Relaxed structures: HgInCl

In HgInCl, one In atom in 10 was replaced by Zn, Cd or Pb. All runs used one cell of 30 atoms, in which the atoms and the lattice relaxed.

HgInCl (I4/mmm), relaxed in r2SCAN+rVV10:
{"group": "I4/mmm", "cell": {"a": 4.323, "c": 17.662}, "sites": [["Cl", "4e", 0, 0, 0.312], ["Hg", "4c", 0, 0.5, 0], ["In", "4e", 0, 0, 0.1523]]}

HgInCl (I4/mmm), relaxed in rVV10:
{"group": "I4/mmm", "cell": {"a": 4.464, "c": 17.827}, "sites": [["Cl", "4e", 0, 0, 0.317], ["Hg", "4c", 0, 0.5, 0], ["In", "4e", 0, 0, 0.1554]]}

Zn substituting for In in HgInCl (I4/mmm), 1 in 10, relaxed in r2SCAN+rVV10:
{"group": "I4", "cell": {"a": 9.65, "c": 17.378}, "sites": [["Cl", "2a", 0, 0, 0.2513], ["Cl", "2a", 0, 0, 0.7073], ["Cl", "8c", 0.0876, 0.7007, 0.8204], ["Cl", "8c", 0.0949, 0.6752, 0.1833], ["Hg", "4b", 0, 0.5, 0.4936], ["Hg", "8c", 0.0943, 0.2097, 0.0158], ["Hg", "8c", 0.1058, 0.2001, 0.5004], ["In", "2a", 0, 0, 0.8664], ["In", "8c", 0.0958, 0.7081, 0.6569], ["In", "8c", 0.0963, 0.7139, 0.3411], ["Zn", "2a", 0, 0, 0.1165]]}

Zn substituting for In in HgInCl (I4/mmm), 1 in 10, relaxed in rVV10:
{"group": "I4", "cell": {"a": 9.877, "c": 17.796}, "sites": [["Cl", "2a", 0, 0, 0.3089], ["Cl", "2a", 0, 0, 0.7135], ["Cl", "8c", 0.0962, 0.2982, 0.1805], ["Cl", "8c", 0.0985, 0.3127, 0.8185], ["Hg", "4b", 0, 0.5, 0.006], ["Hg", "8c", 0.0999, 0.7997, 0.9873], ["Hg", "8c", 0.1015, 0.7992, 0.5012], ["In", "2a", 0, 0, 0.1467], ["In", "8c", 0.0989, 0.2973, 0.3424], ["In", "8c", 0.1006, 0.2914, 0.6595], ["Zn", "2a", 0, 0, 0.8619]]}

Cd substituting for In in HgInCl (I4/mmm), 1 in 10, relaxed in r2SCAN+rVV10:
{"group": "I4", "cell": {"a": 9.596, "c": 17.601}, "sites": [["Cd", "2a", 0, 0, 0.8646], ["Cl", "2a", 0, 0, 0.3011], ["Cl", "2a", 0, 0, 0.7108], ["Cl", "8c", 0.0955, 0.2962, 0.1855], ["Cl", "8c", 0.0964, 0.3059, 0.8146], ["Hg", "4b", 0, 0.5, 0.0043], ["Hg", "8c", 0.0979, 0.7959, 0.9914], ["Hg", "8c", 0.1024, 0.7997, 0.5009], ["In", "2a", 0, 0, 0.1418], ["In", "8c", 0.0972, 0.2963, 0.3457], ["In", "8c", 0.1002, 0.2923, 0.6553]]}

Cd substituting for In in HgInCl (I4/mmm), 1 in 10, relaxed in rVV10:
{"group": "I4", "cell": {"a": 9.875, "c": 17.904}, "sites": [["Cd", "2a", 0, 0, 0.8596], ["Cl", "2a", 0, 0, 0.3094], ["Cl", "2a", 0, 0, 0.702], ["Cl", "8c", 0.0976, 0.2974, 0.1819], ["Cl", "8c", 0.0982, 0.3078, 0.8177], ["Hg", "4b", 0, 0.5, 0.0042], ["Hg", "8c", 0.0999, 0.7981, 0.9919], ["Hg", "8c", 0.1007, 0.7992, 0.5009], ["In", "2a", 0, 0, 0.1482], ["In", "8c", 0.1, 0.2978, 0.3427], ["In", "8c", 0.1007, 0.2941, 0.6581]]}

Pb substituting for In in HgInCl (I4/mmm), 1 in 10, relaxed in r2SCAN+rVV10:
{"group": "I4", "cell": {"a": 9.676, "c": 17.634}, "sites": [["Cl", "2a", 0, 0, 0.3091], ["Cl", "2a", 0, 0, 0.6831], ["Cl", "8c", 0.0957, 0.3022, 0.1886], ["Cl", "8c", 0.101, 0.281, 0.8162], ["Hg", "4b", 0, 0.5, 0.0018], ["Hg", "8c", 0.0988, 0.7981, 0.9983], ["Hg", "8c", 0.1006, 0.7998, 0.5006], ["In", "2a", 0, 0, 0.1479], ["In", "8c", 0.0939, 0.2993, 0.3496], ["In", "8c", 0.1019, 0.3002, 0.6493], ["Pb", "2a", 0, 0, 0.8456]]}

Pb substituting for In in HgInCl (I4/mmm), 1 in 10, relaxed in rVV10:
{"group": "I4", "cell": {"a": 9.93, "c": 17.934}, "sites": [["Cl", "2a", 0, 0, 0.3182], ["Cl", "2a", 0, 0, 0.6859], ["Cl", "8c", 0.097, 0.6986, 0.8153], ["Cl", "8c", 0.0997, 0.7201, 0.1802], ["Hg", "4b", 0, 0.5, 0.4989], ["Hg", "8c", 0.0997, 0.2013, 0.0019], ["Hg", "8c", 0.1, 0.2003, 0.499], ["In", "2a", 0, 0, 0.8493], ["In", "8c", 0.0936, 0.7008, 0.6535], ["In", "8c", 0.1027, 0.6987, 0.3477], ["Pb", "2a", 0, 0, 0.158]]}
